Trigonal HfZrSnS6 from first principles

This crystal was derived from HfZrSnSe6 (P312; itself made from ZrSe2 by substitution) by replacing Se by S.

How was it computed?
The geometry is from r2SCAN+D3(BJ) (our DFT code, 500 eV cutoff) under symmetry constraints. Values from the hybrid HSE06+D3(BJ) (our DFT code) and rVV10 (our DFT code) follow a separate relaxation.

Computing times, on virtual CPUs of a shared AMD EPYC server
Method | k-points | One run
r2SCAN+D3(BJ) (our DFT code) | 6×6×6 | 90 s on 1 CPU
rVV10 (our DFT code) | 6×6×6 | 56 s on 1 CPU
r2SCAN (VASP) | 6×6×6 | not given
TASK (VASP) | 6×6×6 | not given
HSE12s (VASP) | 3×3×3 | not given
HSE06+D3(BJ) (our DFT code) | 6×6×6 | 2.5 min on 6 CPUs
One run is the wall time to compute the 9-atom cell from scratch, at fixed geometry with those k-points, plus any analysis of its bands, orbitals and charges, which differs between methods.

The formation energy's elemental references include the S8 molecule. HSE06+D3(BJ) (our DFT code): In tests on layered crystals, this functional made a layer's own lattice about 1% too small, and put the layers about 3% too close.

Where are the atoms?
The crystal is trigonal (P312). Its primitive cell in POSCAR format:
HfZrSnS6
1.0
-3.1712 -5.4928 0
6.3425 0 0
0 0 5.9301
S Zr Sn Hf
6 1 1 1
Direct
0.3359 0.0032 0.7555
0.3359 0.3327 0.2445
0.6673 0.6641 0.7555
0.6673 0.0032 0.2445
0.9968 0.3327 0.7555
0.9968 0.6641 0.2445
0.3333 0.6667 0
0 0 0
0.6667 0.3333 0

What does the calculation predict?
Property | Method and value
Band gap (eV) | r2SCAN+D3(BJ) gives 0.72, HSE06+D3(BJ) gives 1.01, rVV10 gives 0.16
Formation energy (eV/atom) | r2SCAN+D3(BJ) gives −1.398, HSE06+D3(BJ) gives −1.394, rVV10 gives −1.241
Volume per atom (Å³) | r2SCAN+D3(BJ) gives 22.95, HSE06+D3(BJ) gives 21.69, rVV10 gives 23.40
Bulk modulus (GPa) | HSE06+D3(BJ) gives 43, rVV10 gives 36

In r2SCAN+D3(BJ) the gap is indirect; the valence edge is mainly S p; the conduction edge is mainly Sn s, Zr d and S p.

What is known of its stability?
At 0 K, r2SCAN+D3(BJ) finds no imaginary vibration at the zone centre.